Relaxed structures: HfTi2VO8

In HfTi2VO8, one O atom in 32 (site 2 of 8) was replaced by N or S. All runs used one cell of 48 atoms, in which the atoms and the lattice relaxed.

HfTi2VO8 (Cm), spin-polarized, relaxed in r2SCAN:
{"group": "Cm", "cell": {"a": 12.341, "b": 3.822, "c": 6.598, "beta": 106.61}, "sites": [["Hf", "2a", 0.1975, 0, 0.2868], ["O", "2a", 0.0554, 0, 0.3747], ["O", "2a", 0.1269, 0, 0.9779], ["O", "2a", 0.1369, 0.5, 0.6887], ["O", "2a", 0.2422, 0.5, 0.3513], ["O", "2a", 0.2601, 0, 0.654], ["O", "2a", 0.3606, 0.5, 0.0022], ["O", "2a", 0.3692, 0, 0.296], ["O", "2a", 0.439, 0.5, 0.6316], ["Ti", "2a", 0.306, 0.5, 0.7251], ["Ti", "2a", 0.4024, 0.5, 0.3028], ["V", "2a", 0.1038, 0, 0.7089]]}

HfTi2VO8 (Cm), spin-polarized, relaxed in PBEsol:
{"group": "Cm", "cell": {"a": 12.307, "b": 3.797, "c": 6.593, "beta": 106.55}, "sites": [["Hf", "2a", 0.1975, 0, 0.2874], ["O", "2a", 0.0549, 0, 0.3738], ["O", "2a", 0.129, 0, 0.9798], ["O", "2a", 0.1361, 0.5, 0.6881], ["O", "2a", 0.2443, 0.5, 0.3561], ["O", "2a", 0.2595, 0, 0.6526], ["O", "2a", 0.3601, 0.5, 0.0014], ["O", "2a", 0.3699, 0, 0.2968], ["O", "2a", 0.4416, 0.5, 0.6362], ["Ti", "2a", 0.3047, 0.5, 0.7226], ["Ti", "2a", 0.4017, 0.5, 0.2977], ["V", "2a", 0.1008, 0, 0.7076]]}

N substituting for O (site 2 of 8) in HfTi2VO8 (Cm), 1 in 32, spin-polarized, relaxed in r2SCAN:
48
Lattice="0 7.6243 0 1.9029 3.8121 -6.3276 -12.3462 0 -0.0615" pbc="T T T"
O -2.558 5.662 -6.31
O -2.558 9.586 -6.31
O 0.283 3.812 -6.187
O -5.937 5.722 -6.219
O 0.308 7.624 -6.183
O -5.937 9.526 -6.219
Ti -8.558 3.812 -4.639
Ti -2.353 5.707 -4.589
Ti -8.579 7.624 -4.629
Ti -2.353 9.541 -4.589
V 0.117 3.812 -4.487
V -6.025 5.726 -4.51
V 0.089 7.624 -4.494
V -6.025 9.523 -4.51
O -6.531 3.812 -4.43
O -0.35 5.698 -4.396
O -6.533 7.624 -4.43
O -0.35 9.55 -4.396
O -8.14 5.718 -4.183
O -1.942 7.624 -4.17
O -8.14 9.53 -4.183
O -10.405 3.812 -4.074
O -1.955 3.812 -4.141
O -4.263 5.727 -4.057
O -10.388 7.624 -4.054
O -4.263 9.521 -4.057
O -6.16 1.892 -2.425
O 0.033 3.812 -2.384
O -6.16 5.732 -2.425
O 0.023 7.624 -2.39
O -2.31 1.905 -2.297
O -8.512 3.812 -2.286
O -2.31 5.72 -2.297
O -8.507 7.624 -2.28
Ti -10.585 7.624 -1.965
O -10.179 1.906 -1.927
Hf -8.067 1.906 -1.874
Ti -4.395 1.967 -1.896
Ti -10.586 3.812 -1.943
O -10.179 5.719 -1.927
Hf -8.067 5.718 -1.874
Ti -4.395 5.658 -1.896
O -3.963 7.624 -1.878
N -4.035 3.812 -1.821
Hf -1.935 3.812 -1.824
Hf -1.935 7.624 -1.824
O -10.638 3.812 -0.054
O -10.626 7.624 -0.058

N substituting for O (site 2 of 8) in HfTi2VO8 (Cm), 1 in 32, spin-polarized, relaxed in PBEsol:
48
Lattice="0 7.5915 0 1.8964 3.7957 -6.3228 -12.2868 0 -0.0563" pbc="T T T"
O -8.687 7.591 -6.37
O -2.514 5.649 -6.309
O -2.514 9.534 -6.309
O 0.277 3.796 -6.178
O -5.903 5.693 -6.221
O 0.29 7.591 -6.178
O -5.903 9.49 -6.221
Ti -8.51 3.796 -4.619
Ti -2.353 5.688 -4.579
Ti -8.524 7.591 -4.615
Ti -2.353 9.495 -4.579
V 0.113 3.796 -4.47
V -6.011 5.698 -4.499
V 0.099 7.591 -4.48
V -6.011 9.485 -4.499
O -6.504 3.796 -4.411
O -0.301 5.688 -4.364
O -6.51 7.591 -4.423
O -0.301 9.495 -4.364
O -8.111 5.693 -4.177
O -1.919 7.591 -4.155
O -8.111 9.489 -4.177
O -10.38 3.796 -4.08
O -1.925 3.796 -4.136
O -4.231 5.701 -4.075
O -10.378 7.591 -4.069
O -4.231 9.482 -4.075
O -6.128 1.876 -2.428
O 0.03 3.796 -2.367
O -6.128 5.716 -2.428
O 0.023 7.591 -2.366
O -2.298 1.895 -2.31
O -8.475 3.796 -2.304
O -2.298 5.697 -2.31
O -8.478 7.591 -2.305
O -10.135 1.898 -1.925
Hf -8.026 1.897 -1.862
Ti -4.366 1.952 -1.897
Ti -10.535 3.796 -1.925
Ti -4.366 5.64 -1.897
O -10.135 5.694 -1.925
Hf -8.026 5.694 -1.862
Ti -10.534 7.591 -1.935
O -3.953 7.591 -1.88
N -4.023 3.796 -1.831
Hf -1.931 3.796 -1.817
Hf -1.922 7.591 -1.81
O -10.572 0 -0.05

S substituting for O (site 2 of 8) in HfTi2VO8 (Cm), 1 in 32, spin-polarized, relaxed in r2SCAN:
48
Lattice="0 7.7845 0 1.8854 3.8923 -6.2768 -12.3943 0 -0.1102" pbc="T T T"
O -2.561 5.461 -6.271
O -2.561 10.108 -6.271
O 0.293 3.892 -6.168
O -5.94 5.811 -6.22
O -5.94 9.758 -6.22
O 0.443 7.785 -6.148
Ti -8.606 3.892 -4.653
Ti -8.591 7.785 -4.652
Ti -2.356 5.773 -4.604
Ti -2.356 9.796 -4.604
V 0.076 3.892 -4.468
V -6.186 5.828 -4.531
O -6.613 7.785 -4.479
V 0.063 7.785 -4.493
V -6.186 9.741 -4.531
O -6.604 3.892 -4.363
O -0.37 5.83 -4.378
O -0.37 9.739 -4.378
O -8.193 5.834 -4.209
O -1.954 7.785 -4.207
O -8.193 9.735 -4.209
O -10.43 3.892 -4.074
O -10.418 7.785 -4.057
O -1.951 3.892 -4.032
O -4.267 5.794 -3.98
O -4.267 9.775 -3.98
O -6.235 1.777 -2.453
O -6.235 6.008 -2.453
O 0.037 7.785 -2.389
O -8.524 3.892 -2.267
O 0.034 3.892 -2.347
O -8.553 7.785 -2.291
O -2.335 1.952 -2.205
O -2.335 5.833 -2.205
Ti -4.464 1.775 -2.073
Ti -4.464 6.01 -2.073
O -10.231 1.947 -1.973
Ti -10.611 3.892 -2.011
O -10.231 5.838 -1.973
Ti -10.596 7.785 -2.043
O -3.944 7.785 -2.014
Hf -8.153 1.944 -1.898
Hf -8.153 5.841 -1.898
Hf -1.869 7.785 -1.857
Hf -1.903 3.892 -1.81
S -4.371 3.892 -1.184
O -10.647 3.892 -0.124
O -10.622 7.785 -0.12

S substituting for O (site 2 of 8) in HfTi2VO8 (Cm), 1 in 32, spin-polarized, relaxed in PBEsol:
48
Lattice="0 7.7368 0 1.8761 3.8684 -6.266 -12.3576 0 -0.1174" pbc="T T T"
O -2.554 5.444 -6.267
O -2.554 10.03 -6.267
O 0.275 3.868 -6.172
O -5.937 5.78 -6.222
O -5.937 9.693 -6.222
O 0.428 7.737 -6.15
Ti -8.575 3.868 -4.637
Ti -2.347 5.741 -4.591
Ti -8.563 7.737 -4.631
Ti -2.347 9.732 -4.591
V 0.102 3.868 -4.457
V -6.148 5.791 -4.521
O -6.588 7.737 -4.452
V 0.091 7.737 -4.482
V -6.148 9.682 -4.521
O -6.581 3.868 -4.353
O -0.361 5.795 -4.365
O -0.361 9.679 -4.365
O -8.168 5.799 -4.198
O -1.947 7.737 -4.205
O -8.168 9.675 -4.198
O -10.423 3.868 -4.101
O -10.409 7.737 -4.077
O -1.944 3.868 -4.034
O -4.274 5.756 -3.992
O -4.274 9.717 -3.992
O -6.214 1.783 -2.441
O -6.214 5.953 -2.441
O 0.037 7.737 -2.38
O -8.517 3.868 -2.298
O 0.032 3.868 -2.339
O -8.538 7.737 -2.319
O -2.342 1.94 -2.237
O -2.342 5.797 -2.237
Ti -4.449 1.773 -2.061
Ti -4.449 5.964 -2.061
O -10.212 1.935 -1.98
Ti -10.584 3.868 -1.99
O -10.212 5.802 -1.98
Ti -10.57 7.737 -2.021
O -3.944 7.737 -1.998
Hf -8.134 1.933 -1.904
Hf -8.134 5.804 -1.904
Hf -1.868 7.737 -1.862
Hf -1.906 3.868 -1.821
S -4.342 3.868 -1.145
O -10.609 3.868 -0.125
O -10.584 7.737 -0.125
